Relaxed structures: ZnTiO3

In ZnTiO3, every Ti atom was replaced by Si or Ge. Each began in the structure of ZnTiO3, and the atoms and the lattice relaxed within its symmetry.

ZnTiO3 (P-1), relaxed in optB88-vdW (VASP):
{"group": "P-1", "cell": {"a": 5.513, "b": 5.533, "c": 5.754, "alpha": 66.04, "beta": 65.56, "gamma": 68.94}, "sites": [["O", "2i", 0.0495, 0.7739, 0.9553], ["O", "2i", 0.2143, 0.6371, 0.3913], ["O", "2i", 0.3946, 0.1439, 0.1584], ["Ti", "2i", 0.2552, 0.9034, 0.0815], ["Zn", "2i", 0.0543, 0.4131, 0.2601]]}

ZnTiO3 (P-1), relaxed in BEEF-vdW (VASP):
{"group": "P-1", "cell": {"a": 5.555, "b": 5.624, "c": 5.875, "alpha": 66.1, "beta": 64.73, "gamma": 68.84}, "sites": [["O", "2i", 0.0479, 0.7732, 0.9625], ["O", "2i", 0.2038, 0.6518, 0.39], ["O", "2i", 0.3945, 0.1477, 0.1514], ["Ti", "2i", 0.2518, 0.9074, 0.0825], ["Zn", "2i", 0.0565, 0.4169, 0.2572]]}

ZnTiO3 (P-1), relaxed in HISS (our DFT code):
{"group": "P-1", "cell": {"a": 5.466, "b": 5.474, "c": 5.768, "alpha": 64.74, "beta": 68.03, "gamma": 70.2}, "sites": [["O", "2i", 0.1561, 0.3955, 0.1446], ["O", "2i", 0.2291, 0.9561, 0.0361], ["O", "2i", 0.3322, 0.8133, 0.6138], ["Ti", "2i", 0.0879, 0.7514, 0.9182], ["Zn", "2i", 0.4204, 0.0547, 0.2546]]}

ZnSiO3 (P-1), relaxed in PBEsol (our DFT code):
{"group": "P-1", "cell": {"a": 4.932, "b": 5.263, "c": 5.687, "alpha": 65.83, "beta": 74.52, "gamma": 69.49}, "sites": [["O", "2i", 0.1387, 0.78, 0.974], ["O", "2i", 0.2307, 0.346, 0.6346], ["O", "2i", 0.3676, 0.1087, 0.1479], ["Si", "2i", 0.2507, 0.0722, 0.9114], ["Zn", "2i", 0.188, 0.4104, 0.2895]]}

ZnSiO3 (P-1), relaxed in optB88-vdW (VASP):
{"group": "P-1", "cell": {"a": 4.955, "b": 5.165, "c": 5.711, "alpha": 65.87, "beta": 75.85, "gamma": 71.8}, "sites": [["O", "2i", 0.1299, 0.7796, 0.9707], ["O", "2i", 0.2306, 0.3556, 0.6348], ["O", "2i", 0.3743, 0.1026, 0.15], ["Si", "2i", 0.2521, 0.0743, 0.9092], ["Zn", "2i", 0.1868, 0.4047, 0.2923]]}

ZnSiO3 (P-1), relaxed in BEEF-vdW (VASP):
{"group": "P-1", "cell": {"a": 4.985, "b": 5.303, "c": 5.768, "alpha": 65.92, "beta": 75.39, "gamma": 70.39}, "sites": [["O", "2i", 0.1361, 0.7822, 0.9741], ["O", "2i", 0.2292, 0.3421, 0.6382], ["O", "2i", 0.3703, 0.1074, 0.1452], ["Si", "2i", 0.2511, 0.0708, 0.9117], ["Zn", "2i", 0.1891, 0.4073, 0.2906]]}

ZnSiO3 (P-1), relaxed in HSE06 (our DFT code):
{"group": "P-1", "cell": {"a": 4.915, "b": 5.284, "c": 5.709, "alpha": 66.49, "beta": 75.33, "gamma": 69.51}, "sites": [["O", "2i", 0.1381, 0.781, 0.978], ["O", "2i", 0.2278, 0.3344, 0.6382], ["O", "2i", 0.369, 0.1126, 0.1429], ["Si", "2i", 0.2504, 0.0695, 0.9125], ["Zn", "2i", 0.1888, 0.4123, 0.2891]]}

ZnSiO3 (P-1), relaxed in HISS (our DFT code):
{"group": "P-1", "cell": {"a": 4.892, "b": 5.262, "c": 5.686, "alpha": 66.53, "beta": 75.23, "gamma": 69.37}, "sites": [["O", "2i", 0.1392, 0.7808, 0.9798], ["O", "2i", 0.2278, 0.3321, 0.6378], ["O", "2i", 0.3678, 0.1138, 0.142], ["Si", "2i", 0.251, 0.0693, 0.9121], ["Zn", "2i", 0.1909, 0.4131, 0.2886]]}

ZnGeO3 (P-1), relaxed in r2SCAN (our DFT code):
{"group": "P-1", "cell": {"a": 5.25, "b": 5.415, "c": 5.806, "alpha": 64.84, "beta": 71.89, "gamma": 68.28}, "sites": [["Ge", "2i", 0.2549, 0.0748, 0.9054], ["O", "2i", 0.147, 0.7702, 0.9716], ["O", "2i", 0.2267, 0.3703, 0.6194], ["O", "2i", 0.356, 0.1048, 0.1618], ["Zn", "2i", 0.1819, 0.4138, 0.2871]]}

ZnGeO3 (P-1), relaxed in PBEsol (our DFT code):
{"group": "P-1", "cell": {"a": 5.279, "b": 5.458, "c": 5.806, "alpha": 64.51, "beta": 71.4, "gamma": 67.64}, "sites": [["Ge", "2i", 0.2536, 0.0754, 0.9064], ["O", "2i", 0.1491, 0.77, 0.9709], ["O", "2i", 0.2266, 0.3741, 0.6185], ["O", "2i", 0.355, 0.1051, 0.1635], ["Zn", "2i", 0.1826, 0.4137, 0.2873]]}

ZnGeO3 (P-1), relaxed in BEEF-vdW (VASP):
{"group": "P-1", "cell": {"a": 5.362, "b": 5.524, "c": 5.909, "alpha": 64.31, "beta": 71.81, "gamma": 68.16}, "sites": [["Ge", "2i", 0.2539, 0.075, 0.9067], ["O", "2i", 0.148, 0.7717, 0.9709], ["O", "2i", 0.2257, 0.373, 0.6208], ["O", "2i", 0.3564, 0.1026, 0.1622], ["Zn", "2i", 0.184, 0.4101, 0.2888]]}

ZnGeO3 (P-1), relaxed in r2SCAN+D3(BJ) (our DFT code):
{"group": "P-1", "cell": {"a": 5.231, "b": 5.358, "c": 5.787, "alpha": 64.04, "beta": 71.2, "gamma": 68.77}, "sites": [["Ge", "2i", 0.2562, 0.0778, 0.9036], ["O", "2i", 0.1461, 0.7706, 0.967], ["O", "2i", 0.2298, 0.3794, 0.6145], ["O", "2i", 0.3545, 0.0986, 0.1662], ["Zn", "2i", 0.1797, 0.41, 0.2883]]}

ZnGeO3 (P-1), relaxed in HSE06 (our DFT code):
{"group": "P-1", "cell": {"a": 5.261, "b": 5.479, "c": 5.835, "alpha": 65.55, "beta": 72.65, "gamma": 67.73}, "sites": [["Ge", "2i", 0.2533, 0.0715, 0.9079], ["O", "2i", 0.1472, 0.7712, 0.9776], ["O", "2i", 0.2235, 0.3583, 0.6245], ["O", "2i", 0.358, 0.1118, 0.1553], ["Zn", "2i", 0.1829, 0.4164, 0.2869]]}

ZnGeO3 (P-1), relaxed in HISS (our DFT code):
{"group": "P-1", "cell": {"a": 5.233, "b": 5.446, "c": 5.807, "alpha": 65.75, "beta": 72.78, "gamma": 67.75}, "sites": [["Ge", "2i", 0.2541, 0.0706, 0.9075], ["O", "2i", 0.1475, 0.7713, 0.9798], ["O", "2i", 0.2228, 0.354, 0.6248], ["O", "2i", 0.3578, 0.1137, 0.153], ["Zn", "2i", 0.1838, 0.4173, 0.2863]]}

ZnGeO3 (P-1), held on the lattice of ZnTiO3, relaxed in r2SCAN (our DFT code):
{"group": "P-1", "cell": {"a": 5.459, "b": 5.493, "c": 5.725, "alpha": 65.25, "beta": 68.0, "gamma": 70.16}, "sites": [["Ge", "2i", 0.0764, 0.7497, 0.9241], ["O", "2i", 0.1276, 0.4095, 0.1664], ["O", "2i", 0.2175, 0.9661, 0.0506], ["O", "2i", 0.3428, 0.8105, 0.6344], ["Zn", "2i", 0.4101, 0.0645, 0.2671]]}

ZnGeO3 (P-1), held on the lattice of ZnTiO3, relaxed in PBEsol (our DFT code):
{"group": "P-1", "cell": {"a": 5.442, "b": 5.479, "c": 5.73, "alpha": 65.36, "beta": 68.04, "gamma": 70.51}, "sites": [["Ge", "2i", 0.0787, 0.7491, 0.9253], ["O", "2i", 0.1253, 0.4071, 0.1699], ["O", "2i", 0.2181, 0.9643, 0.0525], ["O", "2i", 0.3488, 0.8071, 0.6349], ["Zn", "2i", 0.4064, 0.0629, 0.2692]]}

ZnGeO3 (P-1), held on the lattice of ZnTiO3, relaxed in BEEF-vdW (VASP):
{"group": "P-1", "cell": {"a": 5.557, "b": 5.635, "c": 5.887, "alpha": 65.87, "beta": 64.62, "gamma": 68.6}, "sites": [["Ge", "2i", 0.249, 0.9237, 0.0785], ["O", "2i", 0.0408, 0.7827, 0.9537], ["O", "2i", 0.1996, 0.6496, 0.3694], ["O", "2i", 0.4068, 0.1213, 0.1665], ["Zn", "2i", 0.0735, 0.4107, 0.2705]]}

ZnGeO3 (P-1), held on the lattice of ZnTiO3, relaxed in r2SCAN+D3(BJ) (our DFT code):
{"group": "P-1", "cell": {"a": 5.447, "b": 5.475, "c": 5.663, "alpha": 65.6, "beta": 67.21, "gamma": 69.67}, "sites": [["Ge", "2i", 0.0786, 0.7479, 0.9237], ["O", "2i", 0.1237, 0.4101, 0.1702], ["O", "2i", 0.217, 0.964, 0.0517], ["O", "2i", 0.3505, 0.8022, 0.6309], ["Zn", "2i", 0.4082, 0.0666, 0.2681]]}

ZnGeO3 (P-1), held on the lattice of ZnTiO3, relaxed in HSE06 (our DFT code):
{"group": "P-1", "cell": {"a": 5.482, "b": 5.483, "c": 5.783, "alpha": 64.93, "beta": 68.12, "gamma": 70.36}, "sites": [["Ge", "2i", 0.0747, 0.7517, 0.9245], ["O", "2i", 0.128, 0.4096, 0.1628], ["O", "2i", 0.2162, 0.9669, 0.0488], ["O", "2i", 0.3375, 0.8154, 0.637], ["Zn", "2i", 0.4095, 0.0661, 0.2681]]}

ZnGeO3 (P-1), held on the lattice of ZnTiO3, relaxed in HISS (our DFT code):
{"group": "P-1", "cell": {"a": 5.466, "b": 5.474, "c": 5.767, "alpha": 64.77, "beta": 68.02, "gamma": 70.21}, "sites": [["Ge", "2i", 0.0729, 0.7528, 0.924], ["O", "2i", 0.1318, 0.4104, 0.1575], ["O", "2i", 0.2165, 0.9684, 0.045], ["O", "2i", 0.3318, 0.8204, 0.6349], ["Zn", "2i", 0.4119, 0.0685, 0.2669]]}
